Relaxed structures: In7P6Sb

In In7P6Sb, every In atom was replaced by Al or Ga. Each began in the structure of In7P6Sb, and the atoms and the lattice relaxed within its symmetry.

In7P6Sb (R3m), relaxed in PBEsol (VASP):
{"group": "R3m", "cell": {"a": 4.217, "c": 72.605}, "sites": [["In", "3a", 0, 0, 0], ["In", "3a", 0, 0, 0.1391], ["In", "3a", 0, 0, 0.287], ["In", "3a", 0, 0, 0.426], ["In", "3a", 0, 0, 0.574], ["In", "3a", 0, 0, 0.713], ["In", "3a", 0, 0, 0.8612], ["P", "3a", 0, 0, 0.0352], ["P", "3a", 0, 0, 0.3221], ["P", "3a", 0, 0, 0.4612], ["P", "3a", 0, 0, 0.6091], ["P", "3a", 0, 0, 0.7482], ["P", "3a", 0, 0, 0.896], ["Sb", "3a", 0, 0, 0.1778]]}

Al7P6Sb (R3m), relaxed in PBEsol (VASP):
{"group": "R3m", "cell": {"a": 3.929, "c": 67.732}, "sites": [["Al", "3a", 0, 0, 0.1383], ["Al", "3a", 0, 0, 0.2871], ["Al", "3a", 0, 0, 0.4256], ["Al", "3a", 0, 0, 0.5743], ["Al", "3a", 0, 0, 0.7128], ["Al", "3a", 0, 0, 0.8615], ["Al", "3a", 0, 0, 0.9999], ["P", "3a", 0, 0, 0.1035], ["P", "3a", 0, 0, 0.2521], ["P", "3a", 0, 0, 0.3907], ["P", "3a", 0, 0, 0.5392], ["P", "3a", 0, 0, 0.6778], ["P", "3a", 0, 0, 0.9649], ["Sb", "3a", 0, 0, 0.8223]]}

Ga7P6Sb (R3m), relaxed in PBEsol (VASP):
{"group": "R3m", "cell": {"a": 3.908, "c": 67.23}, "sites": [["Ga", "3a", 0, 0, 0], ["Ga", "3a", 0, 0, 0.1389], ["Ga", "3a", 0, 0, 0.2871], ["Ga", "3a", 0, 0, 0.4259], ["Ga", "3a", 0, 0, 0.5741], ["Ga", "3a", 0, 0, 0.713], ["Ga", "3a", 0, 0, 0.8614], ["P", "3a", 0, 0, 0.0351], ["P", "3a", 0, 0, 0.3221], ["P", "3a", 0, 0, 0.4611], ["P", "3a", 0, 0, 0.6091], ["P", "3a", 0, 0, 0.7481], ["P", "3a", 0, 0, 0.8961], ["Sb", "3a", 0, 0, 0.1781]]}

Ga7P6Sb (R3m), held on the lattice of In7P6Sb, relaxed in r2SCAN (VASP):
{"group": "R3m", "cell": {"a": 4.237, "c": 72.911}, "sites": [["Ga", "3a", 0, 0, 0], ["Ga", "3a", 0, 0, 0.1388], ["Ga", "3a", 0, 0, 0.2872], ["Ga", "3a", 0, 0, 0.4257], ["Ga", "3a", 0, 0, 0.5743], ["Ga", "3a", 0, 0, 0.7128], ["Ga", "3a", 0, 0, 0.8616], ["P", "3a", 0, 0, 0.0348], ["P", "3a", 0, 0, 0.3219], ["P", "3a", 0, 0, 0.4607], ["P", "3a", 0, 0, 0.609], ["P", "3a", 0, 0, 0.7476], ["P", "3a", 0, 0, 0.8961], ["Sb", "3a", 0, 0, 0.1795]]}

Ga7P6Sb (R3m), held on the lattice of In7P6Sb, relaxed in PBEsol (VASP):
{"group": "R3m", "cell": {"a": 4.217, "c": 72.605}, "sites": [["Ga", "3a", 0, 0, 0], ["Ga", "3a", 0, 0, 0.1385], ["Ga", "3a", 0, 0, 0.2873], ["Ga", "3a", 0, 0, 0.4255], ["Ga", "3a", 0, 0, 0.5744], ["Ga", "3a", 0, 0, 0.7128], ["Ga", "3a", 0, 0, 0.8618], ["P", "3a", 0, 0, 0.0348], ["P", "3a", 0, 0, 0.322], ["P", "3a", 0, 0, 0.4606], ["P", "3a", 0, 0, 0.6091], ["P", "3a", 0, 0, 0.7476], ["P", "3a", 0, 0, 0.8962], ["Sb", "3a", 0, 0, 0.1793]]}
